Computed properties of HgGeBi2 (R3m)

HgGeBi2 was built from HgGeSb2 (R3m; itself made from GaSb by substitution) by replacing Sb by Bi.

Method
Structure relaxed by PBEsol in the program GPAW. Relaxed separately: the machine-learned potential PET-OMat-S.

Computing times, on virtual CPUs of a shared server
Method | k-points | One run
PBEsol (GPAW) | 9×9×9 | 4.8 min on 8 CPUs
r2SCAN+D3(BJ) (VASP) | 9×9×9 | not given
PET-OMat-S | n/a | 1.6 s on 1 CPU
One run is the wall time to compute the 4-atom cell from scratch, at fixed geometry with those k-points, plus any analysis of its bands, orbitals and charges, which differs between methods.

A machine-learned potential finds that this structure, once disturbed, distorts and gains at least 51 meV per atom. The density of states is a broadened average over interpolated bands, and can be 20% or more from the value at the Fermi level itself. The Fermi velocity is from interpolated bands, which at times puts it 10 to 20% too low.

Properties
Property | PBEsol | PET-OMat-S
Formation energy (eV/atom) | 0.236 | 0.240
Volume per atom (Å³) | 34.89 | 37.18
Density of states at E_F (states/eV per atom) | 0.35 | n/a
Mean Fermi velocity (10⁵ m/s) | 4.7 | n/a

It has no band gap in PBEsol.

Stability
At 0 K, PET-OMat-S finds it unstable, with imaginary vibration in a supercell of 32 atoms (down to 26i cm⁻¹). In PBEsol it is unstable against its elements.

Structure
{"space_group": "R3m (No. 160, hexagonal axes)", "abc_angstrom": [4.643, 4.643, 22.425], "angles": [90, 90, 120], "sites": [["Ge", "3a", 0, 0, 0.5037], ["Bi", "3a", 0, 0, 0.6252], ["Bi", "3a", 0, 0, 0.1256], ["Hg", "3a", 0, 0, 0.9956]]}